Relaxed structures: Ti3NbPt12

One point defect at a time was put into Ti3NbPt12: Ti vacancy (site 1 of 2); He interstitial. The perfect cell has 32 atoms. Its lattice was held, and the atoms relaxed.

A neutral Ti vacancy (site 1 of 2) in Ti3NbPt12 (P4/mmm), 32-atom cell, relaxed in r2SCAN:
{"group": "I4/mmm", "cell": {"a": 5.563, "c": 31.501}, "sites": [["Nb", "4e", 0, 0, 0.2495], ["Pt", "4c", 0, 0.5, 0], ["Pt", "4d", 0, 0.5, 0.25], ["Pt", "8g", 0, 0.5, 0.1244], ["Pt", "16m", 0.2488, 0.2488, 0.0616], ["Pt", "16m", 0.2497, 0.2497, 0.3131], ["Ti", "2b", 0, 0, 0.5], ["Ti", "4e", 0, 0, 0.1209], ["Ti", "4e", 0, 0, 0.383]]}

A neutral Ti vacancy (site 1 of 2) in Ti3NbPt12 (P4/mmm), 32-atom cell, relaxed in PBEsol:
{"group": "I4/mmm", "cell": {"a": 5.533, "c": 31.325}, "sites": [["Nb", "4e", 0, 0, 0.2496], ["Pt", "4c", 0, 0.5, 0], ["Pt", "4d", 0, 0.5, 0.25], ["Pt", "8g", 0, 0.5, 0.1242], ["Pt", "16m", 0.2489, 0.2489, 0.0615], ["Pt", "16m", 0.2497, 0.2497, 0.3131], ["Ti", "2b", 0, 0, 0.5], ["Ti", "4e", 0, 0, 0.121], ["Ti", "4e", 0, 0, 0.3825]]}

A neutral He interstitial in Ti3NbPt12 (P4/mmm), 32-atom cell, relaxed in r2SCAN:
{"group": "I4mm", "cell": {"a": 5.563, "c": 31.501}, "sites": [["He", "2a", 0, 0, 0.8395], ["Nb", "2a", 0, 0, 0.2483], ["Nb", "2a", 0, 0, 0.7479], ["Pt", "4b", 0, 0.5, 0.0005], ["Pt", "4b", 0, 0.5, 0.1234], ["Pt", "4b", 0, 0.5, 0.247], ["Pt", "4b", 0, 0.5, 0.3735], ["Pt", "8c", 0.2416, 0.2416, 0.3088], ["Pt", "8c", 0.2438, 0.2438, 0.4385], ["Pt", "8c", 0.2494, 0.2494, 0.0619], ["Pt", "8c", 0.2497, 0.2497, 0.6847], ["Ti", "2a", 0, 0, 0.1227], ["Ti", "2a", 0, 0, 0.3741], ["Ti", "2a", 0, 0, 0.5026], ["Ti", "2a", 0, 0, 0.6225], ["Ti", "2a", 0, 0, 0.8915], ["Ti", "2a", 0, 0, 0.9998]]}

A neutral He interstitial in Ti3NbPt12 (P4/mmm), 32-atom cell, relaxed in PBEsol:
{"group": "I4mm", "cell": {"a": 5.533, "c": 31.325}, "sites": [["He", "2a", 0, 0, 0.8383], ["Nb", "2a", 0, 0, 0.2482], ["Nb", "2a", 0, 0, 0.748], ["Pt", "4b", 0, 0.5, 0.0004], ["Pt", "4b", 0, 0.5, 0.1234], ["Pt", "4b", 0, 0.5, 0.2472], ["Pt", "4b", 0, 0.5, 0.3739], ["Pt", "8c", 0.2416, 0.2416, 0.3092], ["Pt", "8c", 0.2446, 0.2446, 0.4385], ["Pt", "8c", 0.2495, 0.2495, 0.0618], ["Pt", "8c", 0.2497, 0.2497, 0.6848], ["Ti", "2a", 0, 0, 0.1227], ["Ti", "2a", 0, 0, 0.3743], ["Ti", "2a", 0, 0, 0.5022], ["Ti", "2a", 0, 0, 0.6226], ["Ti", "2a", 0, 0, 0.8899], ["Ti", "2a", 0, 0, 0.9998]]}
